Crystal record: Cs3RbTeSSe4 (Cm)

This crystal was derived from Rb2TeSe2 (Cmc21) by replacing 50% of the Te by S in an ordered pattern, then replacing 75% of the Rb by Cs in an ordered pattern.

The geometry is from HSE06 (VASP, 450 eV cutoff) under symmetry constraints. Values from r2SCAN (VASP) and the machine-learned potential MACE-MPA-0 follow a separate relaxation.

Computing times, on virtual CPUs of a shared AMD EPYC server
Method | k-points | One run
HSE06 (VASP) | 3×3×2 | 6.8 min on 8 CPUs
r2SCAN (VASP) | 4×4×3 | 5 min on 1 CPU
MS0 (VASP) | 4×4×3 | 7.3 min on 1 CPU
PBE0 (VASP) | 2×2×2 | 3.4 min on 4 CPUs
MACE-MPA-0 | n/a | under 1 s on 1 CPU
One run is the wall time to compute the 10-atom cell from scratch, at fixed geometry with those k-points, plus any analysis of its bands, orbitals and charges, which differs between methods. Semilocal runs correct the energies, forces and stresses of HSE06 (VASP) for a coarse k-mesh, and a single run's time leaves them out.

Spin-orbit coupling is left out of the properties listed below, though the crystal holds Te. The formation energy's elemental references include the S8 molecule. The HSE06 k-mesh is coarse, which can put its gap about 0.05 eV off.

The crystal is monoclinic, Cm (No. 8), with a = 11.758 Å, b = 8.025 Å, c = 8.393 Å, β = 92.6°. Its sites are Se 4b (0.3434, 0.243, 0.830), 4b (0.1582, 0.273, 0.325); Cs 2a (0.9148, 0, 0.479), 2a (0.6037, 0, 0.718), 2a (0.4011, 0, 0.199); Rb 2a (0.0924, 0, 0.983); S 2a (0.6961, 0, 0.184); Te 2a (0.2888, 0, 0.649).

Band gap (eV): HSE06 gives 1.83, r2SCAN gives 1.14
Formation energy (eV/atom): HSE06 gives −0.903, r2SCAN gives −0.980, MACE-MPA-0 gives −0.827
Volume per atom (Å³): HSE06 gives 39.55, r2SCAN gives 38.71, MACE-MPA-0 gives 40.99
Bulk modulus (GPa): MACE-MPA-0 gives 11
Harmonic-mean electron mass (m_e): r2SCAN gives 0.531

In HSE06 the valence edge is mainly Se p and Te p. PBE0 typically makes a semiconductor's gap 0.5 eV too wide. The hybrid PBE0 in the program VASP disagrees on the band gap, giving 2.51 eV.

At 0 K, MACE-MPA-0 finds no imaginary vibration in a supercell of 80 atoms. Its HSE06 energy of mixing from Rb4TeSSe4 and Cs4TeSSe4 in the Cm structure is +7 meV/atom.